Computed properties of Nb3IrNi2 (P4/mmm)

Nb3IrNi2 was built from Nb3IrPt2 (P4/mmm) by replacing Pt by Ni.

Method
Our DFT code relaxed the cell in r2SCAN, with our DFT code's soft PAW datasets, plane waves to 500 eV, Gaussian smearing of 0.1 eV. A copy was also relaxed with the hybrid HSE06 (our DFT code), PBEsol (our DFT code) and the machine-learned potential PET-OMat-S.

Computing times, on virtual CPUs of a shared AMD EPYC server
Method | k-points | One run
r2SCAN (our DFT code) | 14×14×3 | 48 s on 1 CPU
PBEsol (our DFT code) | 14×14×3 | 32 s on 1 CPU
MS0 (VASP) | 14×14×3 | not given
r2SCAN (our DFT code, second run) | 14×14×3 | 80 s on 1 CPU
HSE06 (our DFT code) | 11×11×3 | 29 s on 4 CPUs
PET-OMat-S | n/a | under 1 s on 1 CPU
One run is the wall time to compute the 6-atom cell from scratch, at fixed geometry with those k-points, plus any analysis of its bands, orbitals and charges, which differs between methods.

The properties listed below are for a state with no moment on Ni. HSE06 tends to make a metal's bands too wide and its moments too large, so a GGA is often nearer to measurement. The density of states is a broadened average over interpolated bands, and can be 20% or more from the value at the Fermi level itself.

Structure
The crystal is tetragonal (P4/mmm). Its primitive cell in fractional coordinates:
a, b, c = 2.795, 2.795, 11.305 Å; α, β, γ = 90°, 90°, 90°
Nb 0 0 0
Nb 0 0 0.3267
Nb 0 0 0.6733
Ir 0.5 0.5 0.5
Ni 0.5 0.5 0.1616
Ni 0.5 0.5 0.8384

Stability
At 0 K, r2SCAN finds no imaginary vibration at the zone centre.

Properties
Property | Method and value
Formation energy (eV/atom) | r2SCAN gives −0.262, HSE06 gives −0.248, PBEsol gives −0.271, PET-OMat-S gives −0.239
Volume per atom (Å³) | r2SCAN gives 14.72, HSE06 gives 14.58, PBEsol gives 14.46, PET-OMat-S gives 15.05
Bulk modulus (GPa) | HSE06 gives 225, PBEsol gives 227, PET-OMat-S gives 199
Density of states at E_F (states/eV per atom) | r2SCAN gives 0.89, HSE06 gives 0.65, PBEsol gives 0.92
Highest phonon at Γ (cm⁻¹) | r2SCAN gives 231, PBEsol gives 233, PET-OMat-S gives 217

It has no band gap in r2SCAN, and the states at the Fermi level are mainly Nb d and Ni d. It has none in HSE06 either.